Relaxed structures: In5As4Sb

Shear strain was applied to In5As4Sb between [001] and [110]. The strain is the decrease of the right angle between them, in hundredths of a radian. Indices refer to the conventional cell of the ordered crystal (I-4). On the cubic axes of the simpler crystal in which As and Sb aren't told apart, [001] is of the type <100> and [110] is of the type <210>. Only the atoms relaxed in the strained cells.

In5As4Sb (I-4), relaxed in r2SCAN+SOC (our DFT code):
{"group": "I-4", "cell": {"a": 9.794, "c": 6.2}, "sites": [["As", "8g", 0.0999, 0.8037, 0.7506], ["In", "2b", 0, 0, 0.5], ["In", "8g", 0.1046, 0.2922, 0.985], ["Sb", "2c", 0, 0.5, 0.25]]}

In5As4Sb (I-4), relaxed in HSE06 (our DFT code):
{"group": "I-4", "cell": {"a": 9.792, "c": 6.196}, "sites": [["As", "8g", 0.0999, 0.8035, 0.7506], ["In", "2b", 0, 0, 0.5], ["In", "8g", 0.1044, 0.2923, 0.9855], ["Sb", "2c", 0, 0.5, 0.25]]}

In5As4Sb (I-4), relaxed in WC (SIESTA):
{"group": "I-4", "cell": {"a": 9.814, "c": 6.214}, "sites": [["As", "8g", 0.1001, 0.8037, 0.7506], ["In", "2b", 0, 0, 0.5], ["In", "8g", 0.1044, 0.2925, 0.9852], ["Sb", "2c", 0, 0.5, 0.25]]}

In5As4Sb (I-4), +1.2% shear strain between [001] and [110], relaxed in r2SCAN (our DFT code):
10
Lattice="-3.1413 -6.9447 0 -3.0583 6.9075 0 3.0998 0.0186 -6.9261" pbc="T T T"
In 0 -0.004 -6.922
As -1.566 -2.057 -6.262
In -0.118 -4.184 -5.623
As 1.558 0.682 -4.877
In -3.013 -1.322 -4.174
Sb -1.529 3.46 -3.468
In 0.099 1.295 -2.745
As -1.55 -0.673 -2.054
In -3.167 4.153 -1.296
As -4.642 2.028 -0.673

In5As4Sb (I-4), +1.2% shear strain between [001] and [110], relaxed in PBEsol (our DFT code):
10
Lattice="-3.1299 -6.9158 0 -3.0471 6.8788 0 3.0885 0.0185 -6.8973" pbc="T T T"
In 0 -0.005 -6.893
As -1.56 -2.048 -6.238
In -0.119 -4.167 -5.598
As 1.551 0.678 -4.857
In -3.001 -1.318 -4.157
Sb -1.524 3.446 -3.454
In 0.101 1.291 -2.733
As -1.544 -0.668 -2.047
In -3.157 4.136 -1.291
As -4.625 2.02 -0.668

In5As4Sb (I-4), +1.2% shear strain between [001] and [110], relaxed in HSE06 (our DFT code):
10
Lattice="-3.1398 -6.9422 0 -3.0568 6.905 0 3.0983 0.0186 -6.9236" pbc="T T T"
In 0 -0.004 -6.92
As -1.564 -2.057 -6.258
In -0.116 -4.181 -5.619
As 1.557 0.683 -4.875
In -3.015 -1.324 -4.173
Sb -1.528 3.458 -3.466
In 0.097 1.297 -2.744
As -1.549 -0.674 -2.055
In -3.163 4.152 -1.298
As -4.639 2.028 -0.672

In5As4Sb (I-4), +2.4% shear strain between [001] and [110], relaxed in r2SCAN (our DFT code):
10
Lattice="-3.1829 -6.9633 0 -3.0167 6.8889 0 3.0998 0.0372 -6.9261" pbc="T T T"
In 0 -0.009 -6.918
As -1.578 -2.062 -6.266
In -0.143 -4.189 -5.62
As 1.561 0.696 -4.88
In -3.019 -1.345 -4.17
Sb -1.509 3.457 -3.473
In 0.106 1.291 -2.741
As -1.554 -0.677 -2.057
In -3.141 4.129 -1.292
As -4.63 2.004 -0.677

In5As4Sb (I-4), +2.4% shear strain between [001] and [110], relaxed in PBEsol (our DFT code):
10
Lattice="-3.1713 -6.9343 0 -3.0057 6.8602 0 3.0885 0.0371 -6.8973" pbc="T T T"
In 0 -0.009 -6.889
As -1.572 -2.053 -6.242
In -0.145 -4.173 -5.595
As 1.555 0.692 -4.859
In -3.007 -1.341 -4.153
Sb -1.503 3.444 -3.459
In 0.107 1.287 -2.729
As -1.547 -0.672 -2.049
In -3.131 4.111 -1.287
As -4.614 1.997 -0.672

In5As4Sb (I-4), +2.4% shear strain between [001] and [110], relaxed in HSE06 (our DFT code):
10
Lattice="-3.1813 -6.9608 0 -3.0152 6.8864 0 3.0983 0.0372 -6.9236" pbc="T T T"
In 0 -0.007 -6.916
As -1.576 -2.063 -6.263
In -0.141 -4.186 -5.615
As 1.561 0.696 -4.877
In -3.022 -1.346 -4.17
Sb -1.507 3.455 -3.471
In 0.103 1.294 -2.741
As -1.553 -0.68 -2.057
In -3.138 4.129 -1.295
As -4.627 2.004 -0.676

In5As4Sb (I-4), +3.6% shear strain between [001] and [110], relaxed in r2SCAN (our DFT code):
10
Lattice="-3.2244 -6.9819 0 -2.9752 6.8703 0 3.0998 0.0558 -6.9261" pbc="T T T"
In 0 -0.013 -6.914
As -1.59 -2.067 -6.27
In -0.169 -4.195 -5.616
As 1.564 0.71 -4.883
In -3.026 -1.368 -4.167
Sb -1.488 3.454 -3.478
In 0.113 1.287 -2.738
As -1.558 -0.682 -2.06
In -3.116 4.104 -1.289
As -4.619 1.981 -0.681

In5As4Sb (I-4), +3.6% shear strain between [001] and [110], relaxed in PBEsol (our DFT code):
10
Lattice="-3.2126 -6.9529 0 -2.9643 6.8417 0 3.0885 0.0556 -6.8973" pbc="T T T"
In 0.001 -0.014 -6.885
As -1.584 -2.058 -6.246
In -0.17 -4.179 -5.591
As 1.558 0.706 -4.862
In -3.013 -1.363 -4.149
Sb -1.483 3.441 -3.464
In 0.114 1.282 -2.726
As -1.551 -0.677 -2.052
In -3.106 4.087 -1.284
As -4.602 1.974 -0.676

In5As4Sb (I-4), +3.6% shear strain between [001] and [110], relaxed in r2SCAN+SOC (our DFT code):
10
Lattice="-3.2244 -6.9811 0 -2.9752 6.8694 0 3.0998 0.0558 -6.9253" pbc="T T T"
In 0 -0.013 -6.913
As -1.59 -2.067 -6.269
In -0.169 -4.195 -5.615
As 1.564 0.71 -4.882
In -3.026 -1.368 -4.167
Sb -1.488 3.454 -3.477
In 0.113 1.287 -2.737
As -1.557 -0.682 -2.06
In -3.116 4.104 -1.289
As -4.619 1.981 -0.68

In5As4Sb (I-4), +3.6% shear strain between [001] and [110], relaxed in HSE06 (our DFT code):
10
Lattice="-3.2228 -6.9794 0 -2.9737 6.8678 0 3.0983 0.0558 -6.9236" pbc="T T T"
In 0 -0.011 -6.912
As -1.588 -2.068 -6.267
In -0.167 -4.192 -5.612
As 1.565 0.709 -4.878
In -3.028 -1.369 -4.167
Sb -1.487 3.451 -3.475
In 0.109 1.29 -2.737
As -1.558 -0.685 -2.059
In -3.113 4.105 -1.292
As -4.616 1.98 -0.68

In5As4Sb (I-4), +3.6% shear strain between [001] and [110], relaxed in WC (SIESTA):
10
Lattice="-3.232 -6.9955 0 -2.9822 6.8836 0 3.1071 0.0559 -6.9395" pbc="T T T"
In 0.001 -0.014 -6.927
As -1.593 -2.071 -6.284
In -0.168 -4.204 -5.623
As 1.568 0.711 -4.891
In -3.033 -1.375 -4.174
Sb -1.492 3.462 -3.485
In 0.112 1.293 -2.743
As -1.561 -0.681 -2.065
In -3.122 4.111 -1.295
As -4.629 1.986 -0.681
